Relaxed structures: InAlAsSb

One point defect at a time was put into InAlAsSb: In vacancy; Al-on-In antisite. The perfect cell has 28 atoms. Its lattice was held, and the atoms relaxed.

A neutral In vacancy in InAlAsSb (R3m), 28-atom cell, spin-polarized, relaxed in PBEsol (VASP):
{"group": "R3", "cell": {"a": 11.475, "c": 21.124}, "sites": [["Al", "3a", 0, 0, 0.5054], ["Al", "9b", 0.0469, 0.2387, 0.1699], ["Al", "9b", 0.1448, 0.7128, 0.5109], ["As", "3a", 0, 0, 0.6209], ["As", "9b", 0.0464, 0.2371, 0.287], ["As", "9b", 0.1643, 0.7071, 0.6266], ["In", "9b", 0.0581, 0.2468, 0.6586], ["In", "9b", 0.1344, 0.714, 0.9932], ["Sb", "3a", 0, 0, 0.1238], ["Sb", "9b", 0.0459, 0.2352, 0.7939], ["Sb", "9b", 0.1396, 0.7108, 0.1282]]}

A neutral Al-on-In antisite in InAlAsSb (R3m), 28-atom cell, relaxed in PBEsol (VASP):
{"group": "R3", "cell": {"a": 11.475, "c": 21.124}, "sites": [["Al", "3a", 0, 0, 0.5051], ["Al", "3a", 0, 0, 0.994], ["Al", "9b", 0.0474, 0.2356, 0.1704], ["Al", "9b", 0.1445, 0.7133, 0.5058], ["As", "3a", 0, 0, 0.6213], ["As", "9b", 0.0497, 0.2375, 0.287], ["As", "9b", 0.1521, 0.7113, 0.6227], ["In", "9b", 0.0496, 0.2413, 0.6614], ["In", "9b", 0.1427, 0.7173, 0.9962], ["Sb", "3a", 0, 0, 0.1225], ["Sb", "9b", 0.0473, 0.2386, 0.7953], ["Sb", "9b", 0.1413, 0.7131, 0.1302]]}
